Relaxed structures: YGaF6

One point defect at a time was put into YGaF6: F vacancy; Ga vacancy; Y vacancy. The perfect cell has 32 atoms. Its lattice was held, and the atoms relaxed.

YGaF6 (Fm-3m), relaxed in r2SCAN:
{"group": "Fm-3m", "cell": {"a": 8.111}, "sites": [["F", "24e", 0, 0, 0.2675], ["Ga", "4b", 0, 0, 0.5], ["Y", "4a", 0, 0, 0]]}

YGaF6 (Fm-3m), relaxed in r2SCAN+rVV10:
{"group": "Fm-3m", "cell": {"a": 8.093}, "sites": [["F", "24e", 0, 0, 0.2674], ["Ga", "4b", 0, 0, 0.5], ["Y", "4a", 0, 0, 0]]}

A neutral F vacancy in YGaF6 (Fm-3m), 32-atom cell, spin-polarized, relaxed in r2SCAN:
{"group": "P4mm", "cell": {"a": 8.111, "c": 8.111}, "sites": [["F", "1a", 0, 0, 0.2619], ["F", "1a", 0, 0, 0.7281], ["F", "1b", 0.5, 0.5, 0.2836], ["F", "2c", 0, 0.5, 0.2276], ["F", "2c", 0, 0.5, 0.7654], ["F", "4e", 0, 0.2321, 0.4947], ["F", "4e", 0, 0.2679, 0.9967], ["F", "4f", 0.2352, 0.5, 0.9956], ["F", "4f", 0.2639, 0.5, 0.5059], ["Ga", "1a", 0, 0, 0.4949], ["Ga", "1b", 0.5, 0.5, 0.5341], ["Ga", "2c", 0, 0.5, 0.9961], ["Y", "1a", 0, 0, 0.9951], ["Y", "1b", 0.5, 0.5, 0.0256], ["Y", "2c", 0, 0.5, 0.4969]]}

A neutral F vacancy in YGaF6 (Fm-3m), 32-atom cell, spin-polarized, relaxed in PBEsol:
{"group": "P4mm", "cell": {"a": 8.106, "c": 8.106}, "sites": [["F", "1a", 0, 0, 0.2602], ["F", "1a", 0, 0, 0.7289], ["F", "1b", 0.5, 0.5, 0.2835], ["F", "2c", 0, 0.5, 0.2284], ["F", "2c", 0, 0.5, 0.7644], ["F", "4e", 0, 0.2332, 0.4942], ["F", "4e", 0, 0.2668, 0.9966], ["F", "4f", 0.2368, 0.5, 0.9948], ["F", "4f", 0.2623, 0.5, 0.5072], ["Ga", "1a", 0, 0, 0.4944], ["Ga", "1b", 0.5, 0.5, 0.535], ["Ga", "2c", 0, 0.5, 0.9958], ["Y", "1a", 0, 0, 0.9946], ["Y", "1b", 0.5, 0.5, 0.0278], ["Y", "2c", 0, 0.5, 0.4969]]}

A neutral F vacancy in YGaF6 (Fm-3m), 32-atom cell, spin-polarized, relaxed in r2SCAN+rVV10:
{"group": "P4mm", "cell": {"a": 8.093, "c": 8.093}, "sites": [["F", "1a", 0, 0, 0.2615], ["F", "1a", 0, 0, 0.7278], ["F", "1b", 0.5, 0.5, 0.2843], ["F", "2c", 0, 0.5, 0.2277], ["F", "2c", 0, 0.5, 0.7652], ["F", "4e", 0, 0.2322, 0.4944], ["F", "4e", 0, 0.2678, 0.9966], ["F", "4f", 0.2352, 0.5, 0.9955], ["F", "4f", 0.2642, 0.5, 0.5064], ["Ga", "1a", 0, 0, 0.4945], ["Ga", "1b", 0.5, 0.5, 0.5355], ["Ga", "2c", 0, 0.5, 0.9959], ["Y", "1a", 0, 0, 0.9947], ["Y", "1b", 0.5, 0.5, 0.0257], ["Y", "2c", 0, 0.5, 0.4968]]}

A neutral Ga vacancy in YGaF6 (Fm-3m), 32-atom cell, spin-polarized, relaxed in r2SCAN:
{"group": "Pm-3m", "cell": {"a": 8.111}, "sites": [["F", "6e", 0, 0, 0.2675], ["F", "6f", 0.2737, 0.5, 0.5], ["F", "12h", 0, 0.2327, 0.5], ["Ga", "3d", 0, 0, 0.5], ["Y", "1a", 0, 0, 0], ["Y", "3c", 0, 0.5, 0.5]]}

A neutral Ga vacancy in YGaF6 (Fm-3m), 32-atom cell, spin-polarized, relaxed in PBEsol:
{"group": "Pm-3m", "cell": {"a": 8.106}, "sites": [["F", "6e", 0, 0, 0.2665], ["F", "6f", 0.2711, 0.5, 0.5], ["F", "12h", 0, 0.2335, 0.5], ["Ga", "3d", 0, 0, 0.5], ["Y", "1a", 0, 0, 0], ["Y", "3c", 0, 0.5, 0.5]]}

A neutral Ga vacancy in YGaF6 (Fm-3m), 32-atom cell, spin-polarized, relaxed in r2SCAN+rVV10:
{"group": "Pm-3m", "cell": {"a": 8.093}, "sites": [["F", "6e", 0, 0, 0.2675], ["F", "6f", 0.2741, 0.5, 0.5], ["F", "12h", 0, 0.2327, 0.5], ["Ga", "3d", 0, 0, 0.5], ["Y", "1a", 0, 0, 0], ["Y", "3c", 0, 0.5, 0.5]]}

A neutral Y vacancy in YGaF6 (Fm-3m), 32-atom cell, spin-polarized, relaxed in r2SCAN:
{"group": "Pm-3m", "cell": {"a": 8.111}, "sites": [["F", "6e", 0, 0, 0.269], ["F", "6f", 0.2674, 0.5, 0.5], ["F", "12h", 0, 0.2328, 0.5], ["Ga", "1b", 0.5, 0.5, 0.5], ["Ga", "3d", 0, 0, 0.5], ["Y", "3c", 0, 0.5, 0.5]]}

A neutral Y vacancy in YGaF6 (Fm-3m), 32-atom cell, spin-polarized, relaxed in PBEsol:
{"group": "Pm-3m", "cell": {"a": 8.106}, "sites": [["F", "6e", 0, 0, 0.2698], ["F", "6f", 0.2663, 0.5, 0.5], ["F", "12h", 0, 0.2344, 0.5], ["Ga", "1b", 0.5, 0.5, 0.5], ["Ga", "3d", 0, 0, 0.5], ["Y", "3c", 0, 0.5, 0.5]]}

A neutral Y vacancy in YGaF6 (Fm-3m), 32-atom cell, spin-polarized, relaxed in r2SCAN+rVV10:
{"group": "Pm-3m", "cell": {"a": 8.093}, "sites": [["F", "6e", 0, 0, 0.2681], ["F", "6f", 0.2673, 0.5, 0.5], ["F", "12h", 0, 0.2328, 0.5], ["Ga", "1b", 0.5, 0.5, 0.5], ["Ga", "3d", 0, 0, 0.5], ["Y", "3c", 0, 0.5, 0.5]]}
